Computed properties of Tl2SbBi (P4/mmm)

Tl2SbBi was derived from In2SbBi (P4mm; itself made from InBi by substitution) by replacing In by Tl.

Method
PBE+D3(BJ): plane-wave DFT (VASP), gave the structure
r2SCAN+D3(BJ): meta-GGA DFT (GPAW), at the PBE+D3(BJ) geometry

Computing times, on virtual CPUs of a shared server
Method | k-points | One run
PBE+D3(BJ) (VASP) | 7×7×7 | not given
r2SCAN+D3(BJ) (GPAW) | 7×7×7 | 3.6 min on 2 CPUs
One run is the wall time to compute the 4-atom cell from scratch, at fixed geometry with those k-points, plus any analysis of its bands, orbitals and charges, which differs between methods.

The density of states is a broadened average over interpolated bands, and can be 20% or more from the value at the Fermi level itself. PBE+D3(BJ): This metal's phonons change too much with the k-mesh or smearing to give. The Fermi velocity is from interpolated bands, which at times puts it 10 to 20% too low.

Structure
The crystal is tetragonal, P4/mmm (No. 123), with a = 4.730 Å, c = 5.282 Å. Its sites are Tl 2f (0, 1/2, 0); Sb 1d (1/2, 1/2, 1/2); Bi 1b (0, 0, 1/2).

Properties
Property | PBE+D3(BJ) | r2SCAN+D3(BJ)
Formation energy (eV/atom) | 0.013 | n/a
Volume per atom (Å³) | 29.54 | n/a
Bulk modulus (GPa) | 44 | n/a
Density of states at E_F (states/eV per atom) | 0.46 | 0.40
Shear modulus (GPa) | 18 | n/a
Mean Fermi velocity (10⁵ m/s) | 6.3 | 7.0

It has no band gap in PBE+D3(BJ), and the states at the Fermi level are mainly Bi p and Sb p. With 10×10×10 k-points in place of 7×7×7, PBE+D3(BJ) gives a mean Fermi velocity of 7.1 × 10⁵ m/s.